Relaxed structures: Pb3SnSe2Te2

In Pb3SnSe2Te2, every Pb atom was replaced by Mg, Zn or Cd. Each began in the structure of Pb3SnSe2Te2, and the atoms and the lattice relaxed within its symmetry.

Pb3SnSe2Te2 (R3m), relaxed in r2SCAN (VASP):
{"group": "R3m", "cell": {"a": 4.466, "c": 43.749}, "sites": [["Pb", "3a", 0, 0, 0.1261], ["Pb", "3a", 0, 0, 0.3803], ["Pb", "3a", 0, 0, 0.6239], ["Se", "3a", 0, 0, 0.4994], ["Se", "3a", 0, 0, 0.7532], ["Sn", "3a", 0, 0, 0.8696], ["Te", "3a", 0, 0, 0.0021], ["Te", "3a", 0, 0, 0.2455]]}

Pb3SnSe2Te2 (R3m), relaxed in PBEsol (VASP):
{"group": "R3m", "cell": {"a": 4.408, "c": 43.184}, "sites": [["Pb", "3a", 0, 0, 0.126], ["Pb", "3a", 0, 0, 0.3804], ["Pb", "3a", 0, 0, 0.6238], ["Se", "3a", 0, 0, 0.4996], ["Se", "3a", 0, 0, 0.7533], ["Sn", "3a", 0, 0, 0.8693], ["Te", "3a", 0, 0, 0.0022], ["Te", "3a", 0, 0, 0.2455]]}

Mg3SnSe2Te2 (R3m), relaxed in PBEsol (VASP):
{"group": "R3m", "cell": {"a": 4.098, "c": 40.454}, "sites": [["Mg", "3a", 0, 0, 0.3712], ["Mg", "3a", 0, 0, 0.619], ["Mg", "3a", 0, 0, 0.8775], ["Se", "3a", 0, 0, 0.2494], ["Se", "3a", 0, 0, 0.5089], ["Sn", "3a", 0, 0, 0.1302], ["Te", "3a", 0, 0, 0.7475], ["Te", "3a", 0, 0, 0.9962]]}

Zn3SnSe2Te2 (R3m), unstable to distortion according to a learned potential, relaxed in PBEsol (VASP):
{"group": "R3m", "cell": {"a": 3.973, "c": 39.041}, "sites": [["Se", "3a", 0, 0, 0.2493], ["Se", "3a", 0, 0, 0.5096], ["Sn", "3a", 0, 0, 0.13], ["Te", "3a", 0, 0, 0.746], ["Te", "3a", 0, 0, 0.9965], ["Zn", "3a", 0, 0, 0.369], ["Zn", "3a", 0, 0, 0.6195], ["Zn", "3a", 0, 0, 0.88]]}

Cd3SnSe2Te2 (R3m), unstable to distortion according to a learned potential, relaxed in PBEsol (VASP):
{"group": "R3m", "cell": {"a": 4.174, "c": 40.605}, "sites": [["Cd", "3a", 0, 0, 0.1228], ["Cd", "3a", 0, 0, 0.3803], ["Cd", "3a", 0, 0, 0.6278], ["Se", "3a", 0, 0, 0.4944], ["Se", "3a", 0, 0, 0.752], ["Sn", "3a", 0, 0, 0.8698], ["Te", "3a", 0, 0, 0.0028], ["Te", "3a", 0, 0, 0.25]]}

Cd3SnSe2Te2 (R3m), held on the lattice of Pb3SnSe2Te2, relaxed in r2SCAN (VASP):
{"group": "R3m", "cell": {"a": 4.467, "c": 43.755}, "sites": [["Cd", "3a", 0, 0, 0.1337], ["Cd", "3a", 0, 0, 0.3912], ["Cd", "3a", 0, 0, 0.6368], ["Se", "3a", 0, 0, 0.4842], ["Se", "3a", 0, 0, 0.742], ["Sn", "3a", 0, 0, 0.8735], ["Te", "3a", 0, 0, 0.2436], ["Te", "3a", 0, 0, 0.9951]]}

Cd3SnSe2Te2 (R3m), held on the lattice of Pb3SnSe2Te2, relaxed in PBEsol (VASP):
{"group": "R3m", "cell": {"a": 4.407, "c": 43.183}, "sites": [["Cd", "3a", 0, 0, 0.1322], ["Cd", "3a", 0, 0, 0.3886], ["Cd", "3a", 0, 0, 0.6344], ["Se", "3a", 0, 0, 0.4869], ["Se", "3a", 0, 0, 0.7438], ["Sn", "3a", 0, 0, 0.8728], ["Te", "3a", 0, 0, 0.245], ["Te", "3a", 0, 0, 0.9962]]}
